Relaxed structures: HgPb2Sn2Te5

In HgPb2Sn2Te5, every Pb atom was replaced by Zn, Ge or Cd. Each began in the structure of HgPb2Sn2Te5, and the atoms and the lattice relaxed within its symmetry.

HgPb2Sn2Te5 (Imm2), relaxed in PBEsol (our DFT code):
{"group": "Imm2", "cell": {"a": 4.442, "b": 6.29, "c": 22.267}, "sites": [["Hg", "2a", 0, 0, 0.4023], ["Pb", "2a", 0, 0, 0.2037], ["Pb", "2a", 0, 0, 0.8], ["Sn", "2a", 0, 0, 0.5959], ["Sn", "2a", 0, 0, 0.9992], ["Te", "2b", 0, 0.5, 0.1945], ["Te", "2b", 0, 0.5, 0.4018], ["Te", "2b", 0, 0.5, 0.5977], ["Te", "2b", 0, 0.5, 0.807], ["Te", "2b", 0, 0.5, 0.9979]]}

HgPb2Sn2Te5 (Imm2), relaxed in HISS (our DFT code) (doubtful: this method may have relaxed the cell to another structure than the given one):
{"group": "Imm2", "cell": {"a": 4.498, "b": 6.37, "c": 22.737}, "sites": [["Hg", "2a", 0, 0, 0.4142], ["Pb", "2a", 0, 0, 0.2067], ["Pb", "2a", 0, 0, 0.8043], ["Sn", "2a", 0, 0, 0.0008], ["Sn", "2a", 0, 0, 0.6013], ["Te", "2b", 0, 0.5, 0.19], ["Te", "2b", 0, 0.5, 0.396], ["Te", "2b", 0, 0.5, 0.5917], ["Te", "2b", 0, 0.5, 0.8017], ["Te", "2b", 0, 0.5, 0.9931]]}

HgPb2Sn2Te5 (Imm2), relaxed in LDA (CP2K):
{"group": "Imm2", "cell": {"a": 4.407, "b": 6.219, "c": 22.073}, "sites": [["Hg", "2a", 0, 0, 0.4017], ["Pb", "2a", 0, 0, 0.204], ["Pb", "2a", 0, 0, 0.7997], ["Sn", "2a", 0, 0, 0.5963], ["Sn", "2a", 0, 0, 0.9997], ["Te", "2b", 0, 0.5, 0.1956], ["Te", "2b", 0, 0.5, 0.4012], ["Te", "2b", 0, 0.5, 0.5981], ["Te", "2b", 0, 0.5, 0.8053], ["Te", "2b", 0, 0.5, 0.9984]]}

HgZn2Sn2Te5 (Imm2), unstable to distortion according to a learned potential, relaxed in PBEsol (our DFT code):
{"group": "Imm2", "cell": {"a": 4.181, "b": 6.053, "c": 21.147}, "sites": [["Hg", "2a", 0, 0, 0.3928], ["Sn", "2a", 0, 0, 0.6042], ["Sn", "2a", 0, 0, 0.9995], ["Te", "2b", 0, 0.5, 0.2097], ["Te", "2b", 0, 0.5, 0.3905], ["Te", "2b", 0, 0.5, 0.609], ["Te", "2b", 0, 0.5, 0.7899], ["Te", "2b", 0, 0.5, 0.9998], ["Zn", "2a", 0, 0, 0.2058], ["Zn", "2a", 0, 0, 0.7987]]}

HgZn2Sn2Te5 (Imm2), unstable to distortion according to a learned potential, relaxed in HSE06 (our DFT code):
{"group": "Imm2", "cell": {"a": 4.239, "b": 6.11, "c": 21.46}, "sites": [["Hg", "2a", 0, 0, 0.3937], ["Sn", "2a", 0, 0, 0], ["Sn", "2a", 0, 0, 0.604], ["Te", "2b", 0, 0.5, 0.0012], ["Te", "2b", 0, 0.5, 0.209], ["Te", "2b", 0, 0.5, 0.3896], ["Te", "2b", 0, 0.5, 0.6068], ["Te", "2b", 0, 0.5, 0.7895], ["Zn", "2a", 0, 0, 0.208], ["Zn", "2a", 0, 0, 0.7983]]}

HgZn2Sn2Te5 (Imm2), unstable to distortion according to a learned potential, relaxed in HISS (our DFT code) (doubtful: it relaxed to a cell whose proportions differ from the given one's by over 8%):
{"group": "Imm2", "cell": {"a": 4.369, "b": 5.841, "c": 23.246}, "sites": [["Hg", "2a", 0, 0, 0.4066], ["Sn", "2a", 0, 0, 0.0054], ["Sn", "2a", 0, 0, 0.6057], ["Te", "2b", 0, 0.5, 0.1909], ["Te", "2b", 0, 0.5, 0.3815], ["Te", "2b", 0, 0.5, 0.5913], ["Te", "2b", 0, 0.5, 0.7838], ["Te", "2b", 0, 0.5, 0.9946], ["Zn", "2a", 0, 0, 0.2224], ["Zn", "2a", 0, 0, 0.8178]]}

HgZn2Sn2Te5 (Imm2), unstable to distortion according to a learned potential, relaxed in LDA (CP2K):
{"group": "Imm2", "cell": {"a": 4.164, "b": 6.01, "c": 21.036}, "sites": [["Hg", "2a", 0, 0, 0.3931], ["Sn", "2a", 0, 0, 0.6037], ["Sn", "2a", 0, 0, 0.9996], ["Te", "2b", 0, 0.5, 0], ["Te", "2b", 0, 0.5, 0.2093], ["Te", "2b", 0, 0.5, 0.3908], ["Te", "2b", 0, 0.5, 0.6087], ["Te", "2b", 0, 0.5, 0.7903], ["Zn", "2a", 0, 0, 0.2059], ["Zn", "2a", 0, 0, 0.7986]]}

HgGe2Sn2Te5 (Imm2), unstable to distortion according to a learned potential, relaxed in PBEsol (our DFT code):
{"group": "Imm2", "cell": {"a": 4.299, "b": 6.032, "c": 21.595}, "sites": [["Ge", "2a", 0, 0, 0.2038], ["Ge", "2a", 0, 0, 0.799], ["Hg", "2a", 0, 0, 0.3964], ["Sn", "2a", 0, 0, 0.6013], ["Sn", "2a", 0, 0, 0.9997], ["Te", "2b", 0, 0.5, 0.2061], ["Te", "2b", 0, 0.5, 0.395], ["Te", "2b", 0, 0.5, 0.6048], ["Te", "2b", 0, 0.5, 0.7944], ["Te", "2b", 0, 0.5, 0.9995]]}

HgGe2Sn2Te5 (Imm2), unstable to distortion according to a learned potential, relaxed in HSE06 (our DFT code):
{"group": "Imm2", "cell": {"a": 4.328, "b": 6.089, "c": 22.154}, "sites": [["Ge", "2a", 0, 0, 0.208], ["Ge", "2a", 0, 0, 0.8017], ["Hg", "2a", 0, 0, 0.4052], ["Sn", "2a", 0, 0, 0.002], ["Sn", "2a", 0, 0, 0.6047], ["Te", "2b", 0, 0.5, 0.2014], ["Te", "2b", 0, 0.5, 0.3883], ["Te", "2b", 0, 0.5, 0.598], ["Te", "2b", 0, 0.5, 0.7923], ["Te", "2b", 0, 0.5, 0.9985]]}

HgGe2Sn2Te5 (Imm2), unstable to distortion according to a learned potential, relaxed in HISS (our DFT code) (doubtful: this method may have relaxed the cell to another structure than the given one):
{"group": "Imm2", "cell": {"a": 4.308, "b": 6.098, "c": 22.482}, "sites": [["Ge", "2a", 0, 0, 0.21], ["Ge", "2a", 0, 0, 0.8037], ["Hg", "2a", 0, 0, 0.411], ["Sn", "2a", 0, 0, 0.0027], ["Sn", "2a", 0, 0, 0.6071], ["Te", "2b", 0, 0.5, 0.1987], ["Te", "2b", 0, 0.5, 0.3851], ["Te", "2b", 0, 0.5, 0.5944], ["Te", "2b", 0, 0.5, 0.7915], ["Te", "2b", 0, 0.5, 0.9957]]}

HgGe2Sn2Te5 (Imm2), unstable to distortion according to a learned potential, relaxed in LDA (CP2K):
{"group": "Imm2", "cell": {"a": 4.275, "b": 6.006, "c": 21.49}, "sites": [["Ge", "2a", 0, 0, 0.2044], ["Ge", "2a", 0, 0, 0.7993], ["Hg", "2a", 0, 0, 0.3966], ["Sn", "2a", 0, 0, 0.0003], ["Sn", "2a", 0, 0, 0.6008], ["Te", "2b", 0, 0.5, 0.2055], ["Te", "2b", 0, 0.5, 0.3951], ["Te", "2b", 0, 0.5, 0.604], ["Te", "2b", 0, 0.5, 0.7947], ["Te", "2b", 0, 0.5, 0.9993]]}

HgCd2Sn2Te5 (Imm2), unstable to distortion according to a learned potential, relaxed in PBEsol (our DFT code):
{"group": "Imm2", "cell": {"a": 4.324, "b": 6.102, "c": 21.599}, "sites": [["Cd", "2a", 0, 0, 0.2039], ["Cd", "2a", 0, 0, 0.7996], ["Hg", "2a", 0, 0, 0.3956], ["Sn", "2a", 0, 0, 0.6005], ["Sn", "2a", 0, 0, 0.9993], ["Te", "2b", 0, 0.5, 0.2041], ["Te", "2b", 0, 0.5, 0.3964], ["Te", "2b", 0, 0.5, 0.6038], ["Te", "2b", 0, 0.5, 0.7967], ["Te", "2b", 0, 0.5, 0]]}

HgCd2Sn2Te5 (Imm2), unstable to distortion according to a learned potential, relaxed in HSE06 (our DFT code):
{"group": "Imm2", "cell": {"a": 4.382, "b": 6.139, "c": 21.95}, "sites": [["Cd", "2a", 0, 0, 0.2042], ["Cd", "2a", 0, 0, 0.7989], ["Hg", "2a", 0, 0, 0.3949], ["Sn", "2a", 0, 0, 0.6005], ["Sn", "2a", 0, 0, 0.9991], ["Te", "2b", 0, 0.5, 0.0021], ["Te", "2b", 0, 0.5, 0.2043], ["Te", "2b", 0, 0.5, 0.3967], ["Te", "2b", 0, 0.5, 0.603], ["Te", "2b", 0, 0.5, 0.7962]]}

HgCd2Sn2Te5 (Imm2), unstable to distortion according to a learned potential, relaxed in HISS (our DFT code):
{"group": "Imm2", "cell": {"a": 4.371, "b": 6.121, "c": 21.903}, "sites": [["Cd", "2a", 0, 0, 0.2043], ["Cd", "2a", 0, 0, 0.7985], ["Hg", "2a", 0, 0, 0.3947], ["Sn", "2a", 0, 0, 0.6003], ["Sn", "2a", 0, 0, 0.9988], ["Te", "2b", 0, 0.5, 0.0022], ["Te", "2b", 0, 0.5, 0.2047], ["Te", "2b", 0, 0.5, 0.3968], ["Te", "2b", 0, 0.5, 0.6032], ["Te", "2b", 0, 0.5, 0.7966]]}

HgCd2Sn2Te5 (Imm2), unstable to distortion according to a learned potential, relaxed in LDA (CP2K):
{"group": "Imm2", "cell": {"a": 4.302, "b": 6.067, "c": 21.473}, "sites": [["Cd", "2a", 0, 0, 0.204], ["Cd", "2a", 0, 0, 0.7994], ["Hg", "2a", 0, 0, 0.396], ["Sn", "2a", 0, 0, 0.6], ["Sn", "2a", 0, 0, 0.9993], ["Te", "2b", 0, 0.5, 0.2036], ["Te", "2b", 0, 0.5, 0.3968], ["Te", "2b", 0, 0.5, 0.6036], ["Te", "2b", 0, 0.5, 0.7973], ["Te", "2b", 0, 0.5, 0]]}

HgCd2Sn2Te5 (Imm2), held on the lattice of HgPb2Sn2Te5, relaxed in r2SCAN (our DFT code):
{"group": "Imm2", "cell": {"a": 4.505, "b": 6.372, "c": 22.608}, "sites": [["Cd", "2a", 0, 0, 0.2021], ["Cd", "2a", 0, 0, 0.7958], ["Hg", "2a", 0, 0, 0.3879], ["Sn", "2a", 0, 0, 0.5995], ["Sn", "2a", 0, 0, 0.9983], ["Te", "2b", 0, 0.5, 0.0066], ["Te", "2b", 0, 0.5, 0.2087], ["Te", "2b", 0, 0.5, 0.3995], ["Te", "2b", 0, 0.5, 0.6061], ["Te", "2b", 0, 0.5, 0.7955]]}

HgCd2Sn2Te5 (Imm2), held on the lattice of HgPb2Sn2Te5, relaxed in PBEsol (our DFT code):
{"group": "Imm2", "cell": {"a": 4.442, "b": 6.29, "c": 22.267}, "sites": [["Cd", "2a", 0, 0, 0.2046], ["Cd", "2a", 0, 0, 0.7986], ["Hg", "2a", 0, 0, 0.3932], ["Sn", "2a", 0, 0, 0.6002], ["Sn", "2a", 0, 0, 0.9997], ["Te", "2b", 0, 0.5, 0.0026], ["Te", "2b", 0, 0.5, 0.2055], ["Te", "2b", 0, 0.5, 0.3964], ["Te", "2b", 0, 0.5, 0.6038], ["Te", "2b", 0, 0.5, 0.7954]]}

HgCd2Sn2Te5 (Imm2), held on the lattice of HgPb2Sn2Te5, relaxed in HSE06 (our DFT code):
{"group": "Imm2", "cell": {"a": 4.486, "b": 6.378, "c": 22.507}, "sites": [["Cd", "2a", 0, 0, 0.1976], ["Cd", "2a", 0, 0, 0.7946], ["Hg", "2a", 0, 0, 0.3846], ["Sn", "2a", 0, 0, 0.5988], ["Sn", "2a", 0, 0, 0.997], ["Te", "2b", 0, 0.5, 0.0064], ["Te", "2b", 0, 0.5, 0.2114], ["Te", "2b", 0, 0.5, 0.4017], ["Te", "2b", 0, 0.5, 0.6083], ["Te", "2b", 0, 0.5, 0.7996]]}

HgCd2Sn2Te5 (Imm2), held on the lattice of HgPb2Sn2Te5, relaxed in HISS (our DFT code) (doubtful: this method may have relaxed the cell to another structure than the given one):
{"group": "Imm2", "cell": {"a": 4.497, "b": 6.37, "c": 22.724}, "sites": [["Cd", "2a", 0, 0, 0.1923], ["Cd", "2a", 0, 0, 0.7913], ["Hg", "2a", 0, 0, 0.3808], ["Sn", "2a", 0, 0, 0.5973], ["Sn", "2a", 0, 0, 0.9945], ["Te", "2b", 0, 0.5, 0.0086], ["Te", "2b", 0, 0.5, 0.2145], ["Te", "2b", 0, 0.5, 0.4054], ["Te", "2b", 0, 0.5, 0.6112], ["Te", "2b", 0, 0.5, 0.8041]]}

HgCd2Sn2Te5 (Imm2), held on the lattice of HgPb2Sn2Te5, relaxed in LDA (CP2K):
{"group": "Imm2", "cell": {"a": 4.407, "b": 6.218, "c": 22.075}, "sites": [["Cd", "2a", 0, 0, 0.2046], ["Cd", "2a", 0, 0, 0.7987], ["Hg", "2a", 0, 0, 0.3943], ["Sn", "2a", 0, 0, 0.5996], ["Sn", "2a", 0, 0, 0.9996], ["Te", "2b", 0, 0.5, 0.0017], ["Te", "2b", 0, 0.5, 0.2047], ["Te", "2b", 0, 0.5, 0.3968], ["Te", "2b", 0, 0.5, 0.6036], ["Te", "2b", 0, 0.5, 0.7963]]}
